Tetragonal Co2PdPtCu4 from first principles

Co2PdPtCu4 was modelled from CoNiCu2 (P4mm; itself made from Ni by substitution) by making a 1 + 1 superlattice of Ni and Pt (001) planes, then replacing Ni by Pd.

Structure relaxed by PBE in the program GPAW. Also run on that structure: LDA (VASP). Relaxed separately: the machine-learned potential SevenNet-0 and revTPSS (VASP).

Computing times, on virtual CPUs of a shared server
Method | k-points | One run
PBE (GPAW) | 14×14×3 | 5.4 min on 8 CPUs
LDA (VASP) | 14×14×3 | not given
revTPSS (VASP) | 14×14×3 | not given
SevenNet-0 | n/a | under 1 s on 1 CPU
One run is the wall time to compute the 8-atom cell from scratch, at fixed geometry with those k-points, plus any analysis of its bands, orbitals and charges, which differs between methods.

The density of states is a broadened average over interpolated bands, and can be 20% or more from the value at the Fermi level itself. The spins were started parallel, and another order may lie lower.

Property | PBE | SevenNet-0 | revTPSS | LDA
Formation energy (eV/atom) | 0.026 | 0.037 | n/a | n/a
Spin moment per atom (μB) | 0.50 | n/a | 0.49 | 0.47
Volume per atom (Å³) | 12.76 | 12.58 | 12.08 | n/a
Bulk modulus (GPa) | n/a | 151 | n/a | n/a
Density of states at E_F (states/eV per atom) | 0.73 | n/a | 0.63 | 0.79

It has no band gap in PBE.

At 0 K, SevenNet-0 finds no imaginary vibration at the zone centre. In PBE it is unstable against its elements.

data_Co2PdPtCu4
_symmetry_space_group_name_H-M 'P4mm'
_symmetry_Int_Tables_number 99
_cell_length_a 2.684
_cell_length_b 2.684
_cell_length_c 14.176
_cell_angle_alpha 90
_cell_angle_beta 90
_cell_angle_gamma 90
loop_
_atom_site_label
_atom_site_fract_x
_atom_site_fract_y
_atom_site_fract_z
Co1 0.5 0.5 0.1299
Co2 0.5 0.5 0.6292
Pt1 0 0 0.0033
Pd1 0 0 0.5025
Cu1 0.5 0.5 0.3689
Cu2 0.5 0.5 0.8681
Cu3 0 0 0.2499
Cu4 0 0 0.7482